Relaxed structures: Sn3Se4

Biaxial strain was applied to Sn3Se4 in the (001) plane. Positive strain is tensile. The atoms and the rest of the lattice relaxed, so that the only stress is the imposed one.

Sn3Se4 (C2/m), relaxed in PBEsol (VASP):
{"group": "C2/m", "cell": {"a": 15.479, "b": 3.973, "c": 6.91, "beta": 115.89}, "sites": [["Se", "4i", 0.1258, 0, 0.4538], ["Se", "4i", 0.1278, 0.5, 0.9711], ["Sn", "2a", 0, 0, 0], ["Sn", "4i", 0.2388, 0.5, 0.7259]]}

Sn3Se4 (C2/m), -1% biaxial strain in the (001) plane, relaxed in r2SCAN (VASP):
{"group": "C2/m", "cell": {"a": 15.345, "b": 3.989, "c": 7.067, "beta": 115.98}, "sites": [["Se", "4i", 0.1232, 0, 0.4481], ["Se", "4i", 0.1277, 0.5, 0.975], ["Sn", "2a", 0, 0, 0], ["Sn", "4i", 0.2339, 0.5, 0.7187]]}

Sn3Se4 (C2/m), -1% biaxial strain in the (001) plane, relaxed in PBEsol (VASP):
{"group": "C2/m", "cell": {"a": 15.327, "b": 3.933, "c": 6.978, "beta": 115.74}, "sites": [["Se", "4i", 0.1233, 0, 0.4498], ["Se", "4i", 0.1292, 0.5, 0.9729], ["Sn", "2a", 0, 0, 0], ["Sn", "4i", 0.2374, 0.5, 0.7223]]}

Sn3Se4 (C2/m), -2% biaxial strain in the (001) plane, relaxed in r2SCAN (VASP):
{"group": "C2/m", "cell": {"a": 15.182, "b": 3.948, "c": 7.153, "beta": 115.98}, "sites": [["Se", "4i", 0.1206, 0, 0.4429], ["Se", "4i", 0.1288, 0.5, 0.9766], ["Sn", "2a", 0, 0, 0], ["Sn", "4i", 0.2323, 0.5, 0.7144]]}

Sn3Se4 (C2/m), -2% biaxial strain in the (001) plane, relaxed in PBEsol (VASP):
{"group": "C2/m", "cell": {"a": 15.164, "b": 3.893, "c": 7.062, "beta": 115.71}, "sites": [["Se", "4i", 0.1205, 0, 0.4449], ["Se", "4i", 0.1305, 0.5, 0.9748], ["Sn", "2a", 0, 0, 0], ["Sn", "4i", 0.2358, 0.5, 0.7181]]}

Sn3Se4 (C2/m), -3% biaxial strain in the (001) plane, relaxed in r2SCAN (VASP):
{"group": "C2/m", "cell": {"a": 15.03, "b": 3.908, "c": 7.276, "beta": 116.24}, "sites": [["Se", "4i", 0.1181, 0, 0.4356], ["Se", "4i", 0.1293, 0.5, 0.9777], ["Sn", "2a", 0, 0, 0], ["Sn", "4i", 0.2303, 0.5, 0.7095]]}

Sn3Se4 (C2/m), -3% biaxial strain in the (001) plane, relaxed in PBEsol (VASP):
{"group": "C2/m", "cell": {"a": 15.009, "b": 3.853, "c": 7.156, "beta": 115.78}, "sites": [["Se", "4i", 0.118, 0, 0.4395], ["Se", "4i", 0.132, 0.5, 0.9764], ["Sn", "2a", 0, 0, 0], ["Sn", "4i", 0.2342, 0.5, 0.7141]]}

Sn3Se4 (C2/m), -3% biaxial strain in the (001) plane, other dimensions held, relaxed in r2SCAN (VASP):
{"group": "C2/m", "cell": {"a": 15.034, "b": 3.908, "c": 6.959, "beta": 115.43}, "sites": [["Se", "4i", 0.1185, 0, 0.4478], ["Se", "4i", 0.1282, 0.5, 0.9732], ["Sn", "2a", 0, 0, 0], ["Sn", "4i", 0.2334, 0.5, 0.7171]]}

Sn3Se4 (C2/m), -3% biaxial strain in the (001) plane, other dimensions held, relaxed in PBEsol (VASP):
{"group": "C2/m", "cell": {"a": 15.017, "b": 3.853, "c": 6.872, "beta": 115.22}, "sites": [["Se", "4i", 0.1183, 0, 0.4504], ["Se", "4i", 0.1287, 0.5, 0.9686], ["Sn", "2a", 0, 0, 0], ["Sn", "4i", 0.2378, 0.5, 0.7207]]}
